Relaxed structures: In4N2PSb

In In4N2PSb, every In atom was replaced by Al or Ga. Each began in the structure of In4N2PSb, and the atoms and the lattice relaxed within its symmetry.

In4N2PSb (Cm), relaxed in HSE06:
{"group": "Cm", "cell": {"a": 13.493, "b": 3.827, "c": 6.918, "beta": 98.69}, "sites": [["In", "2a", 0.2717, 0, 0.7403], ["In", "2a", 0.2816, 0.5, 0.2872], ["In", "2a", 0.4692, 0.5, 0.9858], ["In", "2a", 0.4889, 0, 0.4946], ["N", "2a", 0.4338, 0, 0.8028], ["N", "2a", 0.4418, 0.5, 0.3195], ["P", "2a", 0.1843, 0.5, 0.5614], ["Sb", "2a", 0.1788, 0, 0.0585]]}

Al4N2PSb (Cm), unstable to distortion according to a learned potential, relaxed in r2SCAN:
{"group": "Cm", "cell": {"a": 13.086, "b": 3.315, "c": 5.818, "beta": 99.61}, "sites": [["Al", "2a", 0.2887, 0, 0.6842], ["Al", "2a", 0.2989, 0.5, 0.3259], ["Al", "2a", 0.4703, 0.5, 0.9998], ["Al", "2a", 0.4723, 0, 0.4964], ["N", "2a", 0.4331, 0, 0.8256], ["N", "2a", 0.4445, 0.5, 0.3142], ["P", "2a", 0.164, 0.5, 0.5729], ["Sb", "2a", 0.1781, 0, 0.031]]}

Al4N2PSb (Cm), unstable to distortion according to a learned potential, relaxed in PBEsol:
{"group": "Cm", "cell": {"a": 13.237, "b": 3.298, "c": 5.743, "beta": 99.89}, "sites": [["Al", "2a", 0.2895, 0, 0.6833], ["Al", "2a", 0.2997, 0.5, 0.3236], ["Al", "2a", 0.4701, 0.5, 0.0004], ["Al", "2a", 0.4745, 0, 0.5005], ["N", "2a", 0.4333, 0, 0.8259], ["N", "2a", 0.4448, 0.5, 0.3169], ["P", "2a", 0.1626, 0.5, 0.5723], ["Sb", "2a", 0.1756, 0, 0.0272]]}

Al4N2PSb (Cm), unstable to distortion according to a learned potential, relaxed in HSE06:
{"group": "Cm", "cell": {"a": 13.317, "b": 3.287, "c": 5.715, "beta": 99.83}, "sites": [["Al", "2a", 0.2901, 0, 0.6779], ["Al", "2a", 0.3022, 0.5, 0.324], ["Al", "2a", 0.4701, 0.5, 0.9986], ["Al", "2a", 0.4731, 0, 0.4991], ["N", "2a", 0.4324, 0, 0.8263], ["N", "2a", 0.4456, 0.5, 0.3148], ["P", "2a", 0.162, 0.5, 0.5821], ["Sb", "2a", 0.1745, 0, 0.0272]]}

Ga4N2PSb (Cm), relaxed in r2SCAN:
{"group": "Cm", "cell": {"a": 12.219, "b": 3.439, "c": 7.32, "beta": 100.74}, "sites": [["Ga", "2a", 0.0196, 0.5, 0.4879], ["Ga", "2a", 0.0226, 0, 0.0988], ["Ga", "2a", 0.2205, 0, 0.6814], ["Ga", "2a", 0.2288, 0.5, 0.2672], ["N", "2a", 0.0662, 0.5, 0.2303], ["N", "2a", 0.0678, 0, 0.5954], ["P", "2a", 0.3197, 0, 0.4393], ["Sb", "2a", 0.3048, 0.5, 0.9497]]}

Ga4N2PSb (Cm), relaxed in PBEsol:
{"group": "Cm", "cell": {"a": 12.198, "b": 3.423, "c": 7.247, "beta": 100.07}, "sites": [["Ga", "2a", 0.0189, 0.5, 0.4886], ["Ga", "2a", 0.0245, 0, 0.0937], ["Ga", "2a", 0.2189, 0, 0.6828], ["Ga", "2a", 0.229, 0.5, 0.2664], ["N", "2a", 0.0656, 0, 0.601], ["N", "2a", 0.0663, 0.5, 0.2288], ["P", "2a", 0.3197, 0, 0.4397], ["Sb", "2a", 0.307, 0.5, 0.9491]]}

Ga4N2PSb (Cm), relaxed in HSE06:
{"group": "Cm", "cell": {"a": 12.26, "b": 3.537, "c": 7.308, "beta": 103.22}, "sites": [["Ga", "2a", 0.0106, 0, 0.1235], ["Ga", "2a", 0.0225, 0.5, 0.4897], ["Ga", "2a", 0.2276, 0, 0.6839], ["Ga", "2a", 0.23, 0.5, 0.2644], ["N", "2a", 0.0663, 0.5, 0.2233], ["N", "2a", 0.0726, 0, 0.5825], ["P", "2a", 0.3211, 0, 0.4374], ["Sb", "2a", 0.2993, 0.5, 0.9453]]}
